Tetragonal Hf2Nb2In from first principles

Hf2Nb2In was modelled from Hf2Nb2Zn (I4/mmm) by replacing Zn by In.

Our DFT code relaxed the cell in r2SCAN, with our DFT code's soft PAW datasets, plane waves to 500 eV, Gaussian smearing of 0.1 eV. A copy was also relaxed with the hybrid HSE06 (our DFT code).

Computing times, on virtual CPUs of a shared AMD EPYC server
Method | k-points | One run
r2SCAN (our DFT code) | 11×11×11 | 55 s on 1 CPU
OFR2 (VASP) | 11×11×11 | not given
r2SCAN+SOC (our DFT code) | 11×11×11 | 1.8 min on 2 CPUs
HISS (our DFT code) | 9×9×9 | 46 s on 8 CPUs
HSE06 (our DFT code) | 9×9×9 | 39 s on 8 CPUs
One run is the wall time to compute the 5-atom cell from scratch, at fixed geometry with those k-points, plus any analysis of its bands, orbitals and charges, which differs between methods.

The plasma energy is the unscreened one, from the bands' slopes on the Fermi surface, which was sampled on a fine grid of its own, and not on the k-mesh. It is not the plasmon's energy, which is shifted by transitions between bands. Among metals that have been measured, Drude fits to optical data mostly come within 10% of such values for simple and noble metals. They are up to about 40% lower for transition metals and their compounds, and lower still for strongly correlated ones. The mean over directions is a root mean square, and can be far from the value in any one direction: here the values in the basal plane and along c differ by a factor of up to 2.5. Spin-orbit coupling can matter with Hf: in tests on metals with 5d elements, it lowered the plasma energy by 5% typically and 17% at most. The resistivity is only the part that phonons cause in a perfect, ordered crystal, by the Boltzmann equation with harmonic phonons and no thermal expansion. In tests, half of 74 compounds measured 1.1 to 2 times r2SCAN's value, or 1.2 to 2.1 times PBEsol's, in part from their defects. A quarter measured more, carbides often several times as much, and a few about a third less than was computed. Spin-orbit coupling is left out, and can matter with Hf: in tests with Ta, W, Re, Ir and Pt, leaving it out put the resistivity 4 to 36% low. The mean over directions is the inverse of the mean conductivity, and is near a polycrystal's value. HSE06 tends to make a metal's bands too wide and its moments too large, so a GGA is often nearer to measurement.

The crystal is tetragonal, I4/mmm (No. 139), with a = 3.433 Å, c = 17.191 Å. Its sites are In 2a (0, 0, 0); Nb 4e (0, 0, 0.2061); Hf 4e (0, 0, 0.3911).

Method | Formation energy (eV/atom) | Volume per atom (Å³) | Resistivity from phonons at 300 K (mean over directions), in μΩ cm | Drude plasma energy (mean over directions), in eV
r2SCAN | −0.153 | 20.26 | 33.5 | 4.76
HSE06 | −0.147 | 20.33 | n/a | n/a

It has no band gap in r2SCAN, and the states at the Fermi level are mainly Nb d and Hf d. It has none in HISS or HSE06 either.

At 0 K, r2SCAN finds no imaginary vibration in a supercell of 320 atoms.